Relaxed structures: LaCu2

In LaCu2, every Cu atom was replaced by Ga or Hg. Each began in the structure of LaCu2, and the atoms and the lattice relaxed within its symmetry.

LaCu2 (P6/mmm), relaxed in revPBE+D3(BJ) (CP2K):
{"group": "P6/mmm", "cell": {"a": 4.31, "c": 3.665}, "sites": [["Cu", "2d", "1/3", "2/3", 0.5], ["La", "1a", 0, 0, 0]]}

LaGa2 (P6/mmm), relaxed in revPBE+D3(BJ) (CP2K):
{"group": "P6/mmm", "cell": {"a": 4.291, "c": 4.346}, "sites": [["Ga", "2d", "1/3", "2/3", 0.5], ["La", "1a", 0, 0, 0]]}

LaHg2 (P6/mmm), relaxed in revPBE+D3(BJ) (CP2K):
{"group": "P6/mmm", "cell": {"a": 5.058, "c": 3.431}, "sites": [["Hg", "2d", "1/3", "2/3", 0.5], ["La", "1a", 0, 0, 0]]}

LaGa2 (P6/mmm), held on the lattice of LaCu2, relaxed in LDA (GPAW):
{"group": "P6/mmm", "cell": {"a": 4.226, "c": 3.723}, "sites": [["Ga", "2d", "1/3", "2/3", 0.5], ["La", "1a", 0, 0, 0]]}

LaGa2 (P6/mmm), held on the lattice of LaCu2, relaxed in revPBE+D3(BJ) (CP2K):
{"group": "P6/mmm", "cell": {"a": 4.31, "c": 3.665}, "sites": [["Ga", "2d", "1/3", "2/3", 0.5], ["La", "1a", 0, 0, 0]]}
